Relaxed structures: NaNiO2

Biaxial strain was applied to NaNiO2 in the (001) plane. Positive strain is tensile. The atoms and the rest of the lattice relaxed, so that the only stress is the imposed one.

NaNiO2 (C2/m), spin-polarized, relaxed in LDA (CP2K):
{"group": "C2/m", "cell": {"a": 5.209, "b": 2.817, "c": 5.383, "beta": 109.95}, "sites": [["Na", "2d", 0, 0.5, 0.5], ["Ni", "2a", 0, 0, 0], ["O", "4i", 0.2185, 0.5, 0.1935]]}

NaNiO2 (C2/m), -1.5% biaxial strain in the (001) plane, spin-polarized, relaxed in r2SCAN (VASP):
{"group": "C2/m", "cell": {"a": 5.245, "b": 2.786, "c": 5.567, "beta": 110.18}, "sites": [["Na", "2d", 0, 0.5, 0.5], ["Ni", "2a", 0, 0, 0], ["O", "4i", 0.2154, 0.5, 0.1981]]}

NaNiO2 (C2/m), -1.5% biaxial strain in the (001) plane, spin-polarized, relaxed in PBEsol (VASP):
{"group": "C2/m", "cell": {"a": 5.257, "b": 2.797, "c": 5.549, "beta": 109.91}, "sites": [["Na", "2d", 0, 0.5, 0.5], ["Ni", "2a", 0, 0, 0], ["O", "4i", 0.2158, 0.5, 0.1942]]}

NaNiO2 (C2/m), -0.75% biaxial strain in the (001) plane, spin-polarized, relaxed in r2SCAN (VASP):
{"group": "C2/m", "cell": {"a": 5.285, "b": 2.807, "c": 5.552, "beta": 110.5}, "sites": [["Na", "2d", 0, 0.5, 0.5], ["Ni", "2a", 0, 0, 0], ["O", "4i", 0.215, 0.5, 0.1976]]}

NaNiO2 (C2/m), -0.75% biaxial strain in the (001) plane, spin-polarized, relaxed in PBEsol (VASP):
{"group": "C2/m", "cell": {"a": 5.297, "b": 2.819, "c": 5.531, "beta": 110.24}, "sites": [["Na", "2d", 0, 0.5, 0.5], ["Ni", "2a", 0, 0, 0], ["O", "4i", 0.2152, 0.5, 0.1935]]}

NaNiO2 (C2/m), -0.75% biaxial strain in the (001) plane, spin-polarized, relaxed in LDA (CP2K):
{"group": "C2/m", "cell": {"a": 5.163, "b": 2.798, "c": 5.404, "beta": 109.61}, "sites": [["Na", "2d", 0, 0.5, 0.5], ["Ni", "2a", 0, 0, 0], ["O", "4i", 0.2195, 0.5, 0.1942]]}

NaNiO2 (C2/m), +0.75% biaxial strain in the (001) plane, spin-polarized, relaxed in r2SCAN (VASP):
{"group": "C2/m", "cell": {"a": 5.365, "b": 2.85, "c": 5.525, "beta": 111.15}, "sites": [["Na", "2d", 0, 0.5, 0.5], ["Ni", "2a", 0, 0, 0], ["O", "4i", 0.214, 0.5, 0.1967]]}

NaNiO2 (C2/m), +0.75% biaxial strain in the (001) plane, spin-polarized, relaxed in PBEsol (VASP):
{"group": "C2/m", "cell": {"a": 5.377, "b": 2.861, "c": 5.497, "beta": 110.9}, "sites": [["Na", "2d", 0, 0.5, 0.5], ["Ni", "2a", 0, 0, 0], ["O", "4i", 0.214, 0.5, 0.1923]]}

NaNiO2 (C2/m), +0.75% biaxial strain in the (001) plane, spin-polarized, relaxed in LDA (CP2K):
{"group": "C2/m", "cell": {"a": 5.241, "b": 2.84, "c": 5.363, "beta": 110.25}, "sites": [["Na", "2d", 0, 0.5, 0.5], ["Ni", "2a", 0, 0, 0], ["O", "4i", 0.2185, 0.5, 0.1927]]}

NaNiO2 (C2/m), +1.5% biaxial strain in the (001) plane, spin-polarized, relaxed in r2SCAN (VASP):
{"group": "C2/m", "cell": {"a": 5.405, "b": 2.871, "c": 5.511, "beta": 111.46}, "sites": [["Na", "2d", 0, 0.5, 0.5], ["Ni", "2a", 0, 0, 0], ["O", "4i", 0.2134, 0.5, 0.1962]]}

NaNiO2 (C2/m), +1.5% biaxial strain in the (001) plane, spin-polarized, relaxed in PBEsol (VASP):
{"group": "C2/m", "cell": {"a": 5.417, "b": 2.883, "c": 5.481, "beta": 111.24}, "sites": [["Na", "2d", 0, 0.5, 0.5], ["Ni", "2a", 0, 0, 0], ["O", "4i", 0.2133, 0.5, 0.1916]]}

NaNiO2 (C2/m), +1.5% biaxial strain in the (001) plane, spin-polarized, relaxed in LDA (CP2K):
{"group": "C2/m", "cell": {"a": 5.28, "b": 2.861, "c": 5.342, "beta": 110.57}, "sites": [["Na", "2d", 0, 0.5, 0.5], ["Ni", "2a", 0, 0, 0], ["O", "4i", 0.218, 0.5, 0.192]]}

NaNiO2 (C2/m), +1.5% biaxial strain in the (001) plane, other dimensions held, spin-polarized, relaxed in r2SCAN (VASP):
{"group": "C2/m", "cell": {"a": 5.405, "b": 2.871, "c": 5.548, "beta": 111.1}, "sites": [["Na", "2d", 0, 0.5, 0.5], ["Ni", "2a", 0, 0, 0], ["O", "4i", 0.2125, 0.5, 0.1954]]}

NaNiO2 (C2/m), +1.5% biaxial strain in the (001) plane, other dimensions held, spin-polarized, relaxed in PBEsol (VASP):
{"group": "C2/m", "cell": {"a": 5.418, "b": 2.883, "c": 5.525, "beta": 110.85}, "sites": [["Na", "2d", 0, 0.5, 0.5], ["Ni", "2a", 0, 0, 0], ["O", "4i", 0.2121, 0.5, 0.1907]]}

NaNiO2 (C2/m), +1.5% biaxial strain in the (001) plane, other dimensions held, spin-polarized, relaxed in LDA (CP2K):
{"group": "C2/m", "cell": {"a": 5.28, "b": 2.861, "c": 5.393, "beta": 110.21}, "sites": [["Na", "2d", 0, 0.5, 0.5], ["Ni", "2a", 0, 0, 0], ["O", "4i", 0.217, 0.5, 0.1908]]}
